Relaxed structures: GaAl2N3

A uniaxial stress strained GaAl2N3 along [010]. Positive strain is tensile. The atoms and the rest of the lattice relaxed, so that the only stress is the imposed one.

GaAl2N3 (Immm), -0.8% uniaxial strain along [010], relaxed in r2SCAN (VASP):
{"group": "Immm", "cell": {"a": 2.907, "b": 4.069, "c": 8.727}, "sites": [["Al", "4j", 0, 0.5, 0.3328], ["Ga", "2d", 0, 0.5, 0], ["N", "2a", 0, 0, 0], ["N", "4i", 0, 0, 0.3273]]}

GaAl2N3 (Immm), -0.8% uniaxial strain along [010], relaxed in PBEsol (VASP):
{"group": "Immm", "cell": {"a": 2.912, "b": 4.074, "c": 8.741}, "sites": [["Al", "4j", 0, 0.5, 0.333], ["Ga", "2d", 0, 0.5, 0], ["N", "2a", 0, 0, 0], ["N", "4i", 0, 0, 0.3276]]}

GaAl2N3 (Immm), -1.6% uniaxial strain along [010], relaxed in r2SCAN (VASP):
{"group": "Immm", "cell": {"a": 2.915, "b": 4.036, "c": 8.75}, "sites": [["Al", "4j", 0, 0.5, 0.3326], ["Ga", "2d", 0, 0.5, 0], ["N", "2a", 0, 0, 0], ["N", "4i", 0, 0, 0.3273]]}

GaAl2N3 (Immm), -1.6% uniaxial strain along [010], relaxed in PBEsol (VASP):
{"group": "Immm", "cell": {"a": 2.92, "b": 4.041, "c": 8.763}, "sites": [["Al", "4j", 0, 0.5, 0.3328], ["Ga", "2d", 0, 0.5, 0], ["N", "2a", 0, 0, 0], ["N", "4i", 0, 0, 0.3275]]}

GaAl2N3 (Immm), -2.4% uniaxial strain along [010], relaxed in r2SCAN (VASP):
{"group": "Immm", "cell": {"a": 2.922, "b": 4.003, "c": 8.774}, "sites": [["Al", "4j", 0, 0.5, 0.3324], ["Ga", "2d", 0, 0.5, 0], ["N", "2a", 0, 0, 0], ["N", "4i", 0, 0, 0.3272]]}

GaAl2N3 (Immm), -2.4% uniaxial strain along [010], relaxed in PBEsol (VASP):
{"group": "Immm", "cell": {"a": 2.928, "b": 4.008, "c": 8.787}, "sites": [["Al", "4j", 0, 0.5, 0.3327], ["Ga", "2d", 0, 0.5, 0], ["N", "2a", 0, 0, 0], ["N", "4i", 0, 0, 0.3275]]}

GaAl2N3 (Immm), -2.4% uniaxial strain along [010], other dimensions held, relaxed in r2SCAN (VASP):
{"group": "Immm", "cell": {"a": 2.9, "b": 4.003, "c": 8.705}, "sites": [["Al", "4j", 0, 0.5, 0.3326], ["Ga", "2d", 0, 0.5, 0], ["N", "2a", 0, 0, 0], ["N", "4i", 0, 0, 0.3272]]}

GaAl2N3 (Immm), -2.4% uniaxial strain along [010], other dimensions held, relaxed in PBEsol (VASP):
{"group": "Immm", "cell": {"a": 2.905, "b": 4.008, "c": 8.719}, "sites": [["Al", "4j", 0, 0.5, 0.3329], ["Ga", "2d", 0, 0.5, 0], ["N", "2a", 0, 0, 0], ["N", "4i", 0, 0, 0.3275]]}
